Relaxed structures: NbGa3

Hydrostatic pressure was applied to NbGa3. The atoms and the lattice relaxed at each pressure.

NbGa3 (I4/mmm), at 5 GPa, relaxed in PBEsol:
{"group": "I4/mmm", "cell": {"a": 3.733, "c": 8.57}, "sites": [["Ga", "2b", 0, 0, 0.5], ["Ga", "4d", 0, 0.5, 0.25], ["Nb", "2a", 0, 0, 0]]}

NbGa3 (I4/mmm), at 10 GPa, relaxed in PBEsol:
{"group": "I4/mmm", "cell": {"a": 3.699, "c": 8.478}, "sites": [["Ga", "2b", 0, 0, 0.5], ["Ga", "4d", 0, 0.5, 0.25], ["Nb", "2a", 0, 0, 0]]}

NbGa3 (I4/mmm), at 15 GPa, relaxed in PBEsol:
{"group": "I4/mmm", "cell": {"a": 3.669, "c": 8.397}, "sites": [["Ga", "2b", 0, 0, 0.5], ["Ga", "4d", 0, 0.5, 0.25], ["Nb", "2a", 0, 0, 0]]}
